Tetragonal YAuNiGe2 from first principles

This crystal was derived from YCuNiGe2 (I-4m2) by replacing Cu by Au.

Method
The geometry is from r2SCAN (our DFT code, 500 eV cutoff) under symmetry constraints. Values from PBEsol (our DFT code) follow a separate relaxation.

Computing times, on virtual CPUs of a shared AMD EPYC server
Method | k-points | One run
r2SCAN (our DFT code) | 10×10×10 | 83 s on 1 CPU
PBEsol (our DFT code) | 10×10×10 | 70 s on 1 CPU
OFR2 (VASP) | 10×10×10 | not given
r2SCAN+rVV10 (VASP) | 10×10×10 | not given
HSE06 (our DFT code) | 8×8×8 | 86 s on 6 CPUs
HSE03 (our DFT code) | 8×8×8 | 91 s on 6 CPUs
One run is the wall time to compute the 5-atom cell from scratch, at fixed geometry with those k-points, plus any analysis of its bands, orbitals and charges, which differs between methods.

The properties listed below are for a state with no moment on Ni. The plasma energy is the unscreened one, from the bands' slopes on the Fermi surface, which was sampled on a fine grid of its own, and not on the k-mesh. It is not the plasmon's energy, which is shifted by transitions between bands. Among metals that have been measured, Drude fits to optical data mostly come within 10% of such values for simple and noble metals. They are up to about 40% lower for transition metals and their compounds, and lower still for strongly correlated ones. The mean over directions is a root mean square. Spin-orbit coupling can matter with Au: in tests on metals with 5d elements, it lowered the plasma energy by 5% typically and 17% at most. The resistivity is only the part that phonons cause in a perfect, ordered crystal, by the Boltzmann equation with harmonic phonons and no thermal expansion. In tests, half of 74 compounds measured 1.1 to 2 times r2SCAN's value, or 1.2 to 2.1 times PBEsol's, in part from their defects. A quarter measured more, carbides often several times as much, and a few about a third less than was computed. Spin-orbit coupling is left out, and can matter with Au: in tests with Ta, W, Re, Ir and Pt, leaving it out put the resistivity 4 to 36% low. The mean over directions is the inverse of the mean conductivity, and is near a polycrystal's value.

Structure
Tetragonal, I-4m2 (No. 119), with a = 4.154 Å, c = 10.296 Å
Ni 2d (1/2, 0, 1/4)
Au 2c (0, 1/2, 1/4)
Ge 4e (0, 0, 0.3823)
Y 2a (0, 0, 0)

Properties
Method | Formation energy (eV/atom) | Volume per atom (Å³) | Resistivity from phonons at 300 K (mean over directions), in μΩ cm | Drude plasma energy (mean over directions), in eV
r2SCAN | −0.562 | 17.77 | 22.5 | 4.99
PBEsol | −0.595 | 17.42 | 20.9 | 4.97

It has no band gap in r2SCAN. It has none in HSE06 or HSE03 either.

Stability
At 0 K, r2SCAN finds no imaginary vibration in a supercell of 320 atoms.